Relaxed structures from a DFT study of Rh on Si's site in SiC (F-43m)

They can include metastable forms, forms that only their symmetry keeps from distorting, and reference structures, such as a clean host or a free molecule. Many lattices were held, and may come from another functional.

A supercell with the defect (32 C, 1 Rh and 31 Si atoms, charge +1), relaxed in r2SCAN:
64
Lattice="0 8.7081 0 -8.7081 0 0 0 0 8.7081" pbc="T T T"
Si -4.354 0 0.001
Rh 0 0 0.001
Si -2.199 2.2 0.021
Si -4.354 4.354 0.001
Si 0 4.354 0.001
Si -6.509 6.509 0.021
C -7.565 1.144 1.144
C -3.271 1.091 1.092
C -5.437 3.271 1.093
C -1.091 3.272 1.092
C -7.617 5.437 1.092
C -3.271 5.438 1.093
C -5.437 7.617 1.092
C -1.143 7.565 1.144
Si -2.199 0.021 2.2
Si -4.356 2.181 2.181
Si -0.02 2.2 2.2
Si -6.527 4.353 2.181
Si -2.181 4.356 2.181
Si -8.688 6.509 2.2
Si -4.352 6.528 2.181
Si -6.509 8.688 2.2
C -5.437 1.093 3.271
C -1.091 1.091 3.272
C -7.616 3.271 3.271
C -3.266 3.267 3.267
C -5.442 5.442 3.267
C -1.092 5.438 3.271
C -7.617 7.617 3.272
C -3.271 7.616 3.271
Si -4.354 0 4.355
Si 0 0 4.355
Si -6.527 2.181 4.353
Si -2.181 2.181 4.356
Si -4.354 4.354 4.355
Si 0 4.354 4.355
Si -6.527 6.528 4.356
Si -2.181 6.528 4.353
C -7.617 1.091 5.437
C -3.271 1.093 5.438
C -5.442 3.267 5.442
C -1.092 3.271 5.438
C -7.616 5.438 5.438
C -3.266 5.442 5.442
C -5.437 7.616 5.438
C -1.091 7.617 5.437
Si -6.509 0.021 6.509
Si -8.688 2.2 6.509
Si -4.352 2.181 6.528
Si -6.527 4.356 6.528
Si -2.181 4.353 6.528
Si -4.356 6.528 6.528
Si -0.02 6.509 6.509
Si -2.199 8.688 6.509
C -5.437 1.091 7.618
C -1.143 1.144 7.565
C -7.617 3.272 7.618
C -3.271 3.271 7.616
C -5.437 5.438 7.616
C -1.091 5.437 7.618
C -7.565 7.565 7.565
C -3.271 7.617 7.618
Si -6.509 2.2 8.689
Si -2.199 6.509 8.689

A supercell with the defect (108 C, 1 Rh and 107 Si atoms, charge +1), relaxed in r2SCAN:
216
Lattice="0 13.0622 0 -13.0622 0 0 0 0 13.0622" pbc="T T T"
Si -8.702 0 0
Si -4.36 0 0
Si -6.531 2.179 0
Si -2.202 2.202 0.021
Si -4.361 4.361 0.004
Si 0 4.36 0
Si -10.883 6.531 0
Si -6.531 6.531 0.001
Si -2.179 6.531 0
Si -8.701 8.701 0.004
Si 0 8.702 0
Si -10.86 10.86 0.021
Si -6.531 10.883 0
C -11.917 1.145 1.147
C -7.62 1.089 1.089
C -3.273 1.091 1.092
C -9.789 3.274 1.092
C -5.445 3.267 1.09
C -1.092 3.272 1.092
C -11.974 5.443 1.089
C -7.618 5.444 1.089
C -3.268 5.445 1.09
C -9.795 7.617 1.09
C -5.444 7.618 1.089
C -1.089 7.619 1.089
C -11.971 9.789 1.092
C -7.617 9.794 1.09
C -3.273 9.789 1.092
C -1.143 11.919 1.143
C -9.79 11.97 1.092
C -5.443 11.973 1.089
Si -6.531 0 2.179
Si -2.201 0.02 2.201
Si -8.702 2.179 2.178
Si -4.363 2.183 2.183
Si -0.021 2.202 2.202
Si -10.883 4.36 2.178
Si -6.532 4.357 2.179
Si -2.183 4.363 2.183
Si -8.705 6.53 2.179
Si -4.356 6.532 2.179
Si 0 6.531 2.179
Si -10.879 8.699 2.183
Si -6.53 8.706 2.179
Si -2.179 8.703 2.179
Si -13.042 10.861 2.201
Si -8.699 10.879 2.183
Si -4.359 10.884 2.179
Si -10.86 13.041 2.202
C -9.788 1.092 3.274
C -5.445 1.089 3.268
C -1.092 1.091 3.273
C -11.97 3.274 3.274
C -7.619 3.267 3.267
C -3.268 3.267 3.268
C -9.795 5.443 3.267
C -5.443 5.443 3.266
C -1.09 5.445 3.268
C -11.973 7.617 3.268
C -7.619 7.619 3.266
C -3.267 7.619 3.267
C -9.795 9.795 3.268
C -5.443 9.796 3.267
C -1.092 9.789 3.273
C -11.971 11.97 3.273
C -7.617 11.972 3.268
C -3.273 11.97 3.273
Si -4.361 0.002 4.361
Si 0 0 4.36
Si -10.883 2.179 4.36
Si -6.531 2.179 4.356
Si -2.183 2.183 4.363
Si -8.707 4.355 4.355
Si -4.356 4.357 4.356
Si -0.004 4.361 4.361
Si -10.883 6.531 4.356
Si -6.531 6.531 4.355
Si -2.179 6.532 4.356
Si -13.06 8.701 4.361
Si -8.705 8.706 4.356
Si -4.355 8.707 4.355
Si -10.879 10.879 4.363
Si -6.53 10.883 4.356
Si -2.179 10.884 4.359
Si -8.701 13.059 4.361
C -11.974 1.089 5.443
C -7.618 1.09 5.444
C -3.268 1.089 5.445
C -9.796 3.267 5.443
C -5.443 3.267 5.443
C -1.09 3.267 5.445
C -11.973 5.444 5.444
C -7.619 5.443 5.443
C -3.266 5.443 5.443
C -9.796 7.619 5.443
C -5.443 7.619 5.443
C -1.089 7.618 5.444
C -11.973 9.794 5.445
C -7.619 9.796 5.443
C -3.267 9.796 5.443
C -9.795 11.972 5.445
C -5.444 11.973 5.444
C -1.089 11.973 5.443
Si -10.883 0 6.531
Si -6.531 -0.001 6.531
Si -2.179 0 6.531
Si -8.706 2.179 6.531
Si -4.356 2.179 6.531
Si 0 2.179 6.531
Si -10.883 4.357 6.531
Si -6.531 4.356 6.531
Si -2.179 4.357 6.532
Si -8.707 6.531 6.531
Si -4.355 6.531 6.531
Si -0.001 6.531 6.531
Si -10.883 8.706 6.531
Si -6.531 8.707 6.531
Si -2.179 8.706 6.53
Si -8.705 10.883 6.532
Si -4.356 10.883 6.53
Si 0 10.883 6.531
C -9.795 1.089 7.618
C -5.444 1.09 7.618
C -1.089 1.089 7.62
C -11.973 3.268 7.618
C -7.619 3.267 7.619
C -3.267 3.267 7.619
C -9.796 5.443 7.619
C -5.443 5.443 7.619
C -1.089 5.444 7.618
C -11.973 7.618 7.618
C -7.619 7.619 7.619
C -3.266 7.619 7.619
C -9.795 9.795 7.619
C -5.443 9.796 7.619
C -1.09 9.794 7.617
C -11.974 11.973 7.62
C -7.618 11.973 7.618
C -3.268 11.972 7.617
Si -8.701 0.003 8.701
Si 0 0 8.702
Si -10.879 2.183 8.699
Si -6.531 2.179 8.706
Si -2.178 2.179 8.702
Si -13.06 4.362 8.701
Si -8.706 4.357 8.706
Si -4.355 4.355 8.707
Si -10.883 6.532 8.706
Si -6.531 6.531 8.707
Si -2.179 6.53 8.705
Si -8.707 8.707 8.707
Si -4.356 8.706 8.705
Si -0.004 8.701 8.701
Si -10.883 10.884 8.702
Si -6.532 10.883 8.705
Si -2.183 10.879 8.699
Si -4.361 13.059 8.701
C -11.971 1.091 9.79
C -7.618 1.089 9.795
C -3.274 1.092 9.788
C -9.795 3.267 9.795
C -5.443 3.267 9.796
C -1.092 3.274 9.789
C -11.973 5.445 9.795
C -7.619 5.443 9.796
C -3.267 5.443 9.795
C -9.796 7.619 9.796
C -5.443 7.619 9.796
C -1.09 7.617 9.795
C -11.97 9.788 9.788
C -7.619 9.795 9.795
C -3.268 9.795 9.795
C -9.789 11.971 9.789
C -5.445 11.972 9.795
C -1.092 11.97 9.79
Si -10.86 0.02 10.86
Si -6.531 0 10.883
Si -13.043 2.203 10.86
Si -8.699 2.183 10.879
Si -4.36 2.179 10.883
Si -10.879 4.363 10.879
Si -6.531 4.357 10.883
Si -2.178 4.36 10.883
Si -8.706 6.532 10.883
Si -4.356 6.531 10.883
Si 0 6.531 10.883
Si -10.883 8.702 10.883
Si -6.531 8.706 10.883
Si -2.183 8.699 10.879
Si -8.702 10.884 10.883
Si -4.363 10.879 10.879
Si -0.021 10.86 10.86
Si -2.202 13.041 10.86
C -1.147 1.145 11.917
C -11.917 11.915 11.917
C -9.79 1.091 11.971
C -5.443 1.089 11.974
C -11.971 3.272 11.971
C -7.618 3.268 11.973
C -3.274 3.274 11.97
C -9.795 5.445 11.973
C -5.444 5.444 11.973
C -1.089 5.443 11.974
C -11.974 7.619 11.974
C -7.618 7.618 11.973
C -3.268 7.617 11.973
C -9.788 9.788 11.97
C -5.445 9.794 11.973
C -1.092 9.789 11.971
C -7.62 11.973 11.974
C -3.273 11.97 11.971
Si -10.86 2.203 13.043
Si -2.201 10.861 13.042
Rh -13.06 0.002 13.06
Si -8.701 4.362 13.06
Si -4.361 8.701 13.06

A supercell with the defect (32 C, 1 Rh and 31 Si atoms, charge +1), relaxed in HSE06 with r2SCAN's correction to the forces for the k-mesh:
64
Lattice="0 8.6873 0 -8.6873 0 0 0 0 8.6873" pbc="T T T"
Si -2.193 2.195 0.02
Si -6.492 6.494 0.02
C -7.554 1.133 1.135
C -3.265 1.088 1.089
C -5.426 3.261 1.09
C -1.09 3.263 1.089
C -7.6 5.423 1.089
C -3.263 5.424 1.09
C -5.424 7.598 1.09
C -1.136 7.552 1.136
Si -2.193 0.022 2.193
Si -4.345 2.176 2.175
Si -0.02 2.195 2.193
Si -6.511 4.343 2.175
Si -2.175 4.346 2.175
Si -8.666 6.494 2.193
Si -4.341 6.512 2.175
Si -6.492 8.667 2.193
C -5.426 1.089 3.263
C -1.09 1.088 3.265
C -7.599 3.261 3.263
C -3.26 3.257 3.26
C -5.43 5.428 3.26
C -1.09 5.424 3.263
C -7.6 7.598 3.265
C -3.263 7.597 3.264
Si -8.686 0.001 4.343
Si -4.343 0.002 4.343
Si -6.511 2.177 4.34
Si -2.175 2.176 4.345
Si -8.686 4.345 4.343
Si -4.343 4.345 4.343
Si -6.511 6.512 4.345
Si -2.175 6.512 4.341
C -7.6 1.088 5.424
C -3.263 1.089 5.426
C -5.43 3.258 5.43
C -1.09 3.261 5.426
C -7.599 5.424 5.426
C -3.26 5.428 5.43
C -5.426 7.597 5.426
C -1.09 7.598 5.424
Si -6.492 0.022 6.492
Si -8.665 2.195 6.492
Si -4.34 2.177 6.511
Si -6.511 4.347 6.511
Si -2.175 4.343 6.511
Si -4.345 6.512 6.511
Si -0.02 6.494 6.492
Si -2.193 8.667 6.492
C -5.424 1.088 7.6
C -1.135 1.133 7.554
C -7.6 3.263 7.6
C -3.263 3.261 7.599
C -5.426 5.424 7.599
C -1.09 5.423 7.6
C -7.554 7.553 7.554
C -3.265 7.598 7.6
Si -4.343 0.001 8.686
Rh 0.001 0.001 8.686
Si -6.492 2.195 8.665
Si -8.686 4.345 8.686
Si -4.343 4.345 8.686
Si -2.193 6.494 8.666

A supercell with the defect (32 C, 1 Rh and 31 Si atoms, charge +1), relaxed in PBEsol with r2SCAN's correction to the forces for the k-mesh:
64
Lattice="0 8.7165 0 -8.7165 0 0 0 0 8.7165" pbc="T T T"
Si -2.198 2.201 0.021
Si -4.358 4.359 0
Si -6.516 6.518 0.021
Rh -0.002 8.715 0.002
C -7.581 1.135 1.136
C -3.276 1.091 1.093
C -5.445 3.272 1.095
C -1.093 3.275 1.093
C -7.625 5.44 1.093
C -3.274 5.443 1.094
C -5.442 7.624 1.093
C -1.139 7.578 1.139
Si -2.199 0.023 2.199
Si -4.359 2.184 2.182
Si -0.021 2.201 2.198
Si -6.533 4.357 2.182
Si -2.182 4.361 2.182
Si -8.693 6.518 2.199
Si -4.355 6.535 2.182
Si -6.516 8.696 2.198
C -5.444 1.092 3.274
C -1.093 1.091 3.276
C -7.624 3.272 3.274
C -3.27 3.269 3.27
C -5.448 5.446 3.27
C -1.094 5.443 3.274
C -7.625 7.624 3.276
C -3.274 7.622 3.274
Si -8.715 0.001 4.357
Si -4.358 0 4.358
Si -6.533 2.184 4.355
Si -2.182 2.184 4.359
Si -4.357 4.359 4.357
Si 0 4.359 4.358
Si -6.533 6.535 4.359
Si -2.182 6.535 4.355
C -7.625 1.091 5.442
C -3.274 1.092 5.444
C -5.448 3.269 5.448
C -1.095 3.272 5.445
C -7.624 5.442 5.444
C -3.27 5.446 5.448
C -5.445 7.622 5.445
C -1.093 7.624 5.442
Si -6.516 0.023 6.516
Si -8.694 2.2 6.516
Si -4.355 2.184 6.533
Si -6.533 4.361 6.533
Si -2.182 4.357 6.533
Si -4.359 6.535 6.533
Si -0.021 6.518 6.516
Si -2.198 8.696 6.516
C -5.442 1.091 7.625
C -1.136 1.135 7.581
C -7.625 3.274 7.625
C -3.274 3.272 7.624
C -5.444 5.442 7.624
C -1.093 5.44 7.625
C -7.581 7.58 7.581
C -3.276 7.624 7.625
Si -4.357 0.001 8.715
Si -6.516 2.2 8.694
Si -8.715 4.359 8.715
Si -2.199 6.518 8.693
